Relaxed structures: NbCr2

In NbCr2, one Cr atom in 16 was replaced by Si, Ru or Pd. All runs used one cell of 24 atoms, in which the atoms and the lattice relaxed.

Si substituting for Cr in NbCr2 (Fd-3m), 1 in 16, relaxed in r2SCAN:
{"group": "R-3m", "cell": {"a": 9.727, "c": 12.08}, "sites": [["Cr", "9e", 0, 0.5, 0], ["Cr", "18g", 0, 0.2494, 0.5], ["Cr", "18h", 0.084, 0.1681, 0.1687], ["Nb", "6c", 0, 0, 0.3749], ["Nb", "18h", 0.0033, 0.5017, 0.6247], ["Si", "3a", 0, 0, 0]]}

Si substituting for Cr in NbCr2 (Fd-3m), 1 in 16, relaxed in PBEsol:
{"group": "R-3m", "cell": {"a": 9.67, "c": 11.997}, "sites": [["Cr", "9e", 0, 0.5, 0], ["Cr", "18g", 0, 0.2496, 0.5], ["Cr", "18h", 0.084, 0.1679, 0.1688], ["Nb", "6c", 0, 0, 0.375], ["Nb", "18h", 0.0031, 0.5015, 0.6247], ["Si", "3a", 0, 0, 0]]}

Si substituting for Cr in NbCr2 (Fd-3m), 1 in 16, relaxed in r2SCAN+rVV10:
{"group": "R-3m", "cell": {"a": 9.705, "c": 12.053}, "sites": [["Cr", "9e", 0, 0.5, 0], ["Cr", "18g", 0, 0.2494, 0.5], ["Cr", "18h", 0.084, 0.1681, 0.1687], ["Nb", "6c", 0, 0, 0.3749], ["Nb", "18h", 0.0032, 0.5016, 0.6247], ["Si", "3a", 0, 0, 0]]}

Ru substituting for Cr in NbCr2 (Fd-3m), 1 in 16, relaxed in r2SCAN:
{"group": "R-3m", "cell": {"a": 9.764, "c": 12.094}, "sites": [["Cr", "9e", 0, 0.5, 0], ["Cr", "18g", 0, 0.2503, 0.5], ["Cr", "18h", 0.0842, 0.1683, 0.1707], ["Nb", "6c", 0, 0, 0.3769], ["Nb", "18h", 0.0019, 0.5009, 0.3741], ["Ru", "3a", 0, 0, 0]]}

Ru substituting for Cr in NbCr2 (Fd-3m), 1 in 16, relaxed in PBEsol:
{"group": "R-3m", "cell": {"a": 9.701, "c": 12.022}, "sites": [["Cr", "9e", 0, 0.5, 0], ["Cr", "18g", 0, 0.2505, 0.5], ["Cr", "18h", 0.0841, 0.1682, 0.1708], ["Nb", "6c", 0, 0, 0.3769], ["Nb", "18h", 0.0016, 0.5008, 0.3741], ["Ru", "3a", 0, 0, 0]]}

Ru substituting for Cr in NbCr2 (Fd-3m), 1 in 16, relaxed in r2SCAN+rVV10:
{"group": "R-3m", "cell": {"a": 9.741, "c": 12.067}, "sites": [["Cr", "9e", 0, 0.5, 0], ["Cr", "18g", 0, 0.2504, 0.5], ["Cr", "18h", 0.0841, 0.1683, 0.1707], ["Nb", "6c", 0, 0, 0.3769], ["Nb", "18h", 0.0018, 0.5009, 0.3742], ["Ru", "3a", 0, 0, 0]]}

Pd substituting for Cr in NbCr2 (Fd-3m), 1 in 16, relaxed in r2SCAN:
{"group": "R-3m", "cell": {"a": 9.713, "c": 12.254}, "sites": [["Cr", "9e", 0, 0.5, 0], ["Cr", "18g", 0, 0.2508, 0.5], ["Cr", "18h", 0.0852, 0.1704, 0.173], ["Nb", "6c", 0, 0, 0.3781], ["Nb", "18h", 0.0031, 0.5015, 0.3751], ["Pd", "3a", 0, 0, 0]]}

Pd substituting for Cr in NbCr2 (Fd-3m), 1 in 16, relaxed in PBEsol:
{"group": "R-3m", "cell": {"a": 9.657, "c": 12.164}, "sites": [["Cr", "9e", 0, 0.5, 0], ["Cr", "18g", 0, 0.2509, 0.5], ["Cr", "18h", 0.0851, 0.1702, 0.1727], ["Nb", "6c", 0, 0, 0.378], ["Nb", "18h", 0.0028, 0.5014, 0.3749], ["Pd", "3a", 0, 0, 0]]}

Pd substituting for Cr in NbCr2 (Fd-3m), 1 in 16, relaxed in r2SCAN+rVV10:
{"group": "R-3m", "cell": {"a": 9.692, "c": 12.218}, "sites": [["Cr", "9e", 0, 0.5, 0], ["Cr", "18g", 0, 0.2508, 0.5], ["Cr", "18h", 0.0851, 0.1703, 0.1729], ["Nb", "6c", 0, 0, 0.378], ["Nb", "18h", 0.0029, 0.5015, 0.375], ["Pd", "3a", 0, 0, 0]]}
